Relaxed structures: BaCuZrO4

Hydrostatic pressure was applied to BaCuZrO4. The atoms and the lattice relaxed at each pressure.

BaCuZrO4 (I4mm), at 2 GPa, relaxed in PBEsol (VASP):
{"group": "I4mm", "cell": {"a": 3.783, "c": 12.831}, "sites": [["Ba", "2a", 0, 0, 0.6458], ["Cu", "2a", 0, 0, 0.9805], ["O", "4b", 0, 0.5, 0.2805], ["O", "4b", 0, 0.5, 0.4797], ["Zr", "2a", 0, 0, 0.3532]]}

BaCuZrO4 (I4mm), at 4 GPa, relaxed in PBEsol (VASP):
{"group": "I4mm", "cell": {"a": 3.771, "c": 12.753}, "sites": [["Ba", "2a", 0, 0, 0.6454], ["Cu", "2a", 0, 0, 0.9806], ["O", "4b", 0, 0.5, 0.2803], ["O", "4b", 0, 0.5, 0.48], ["Zr", "2a", 0, 0, 0.3534]]}

BaCuZrO4 (I4mm), at 8 GPa, relaxed in PBEsol (VASP):
{"group": "I4mm", "cell": {"a": 3.748, "c": 12.611}, "sites": [["Ba", "2a", 0, 0, 0.6447], ["Cu", "2a", 0, 0, 0.9808], ["O", "4b", 0, 0.5, 0.2799], ["O", "4b", 0, 0.5, 0.4804], ["Zr", "2a", 0, 0, 0.3537]]}
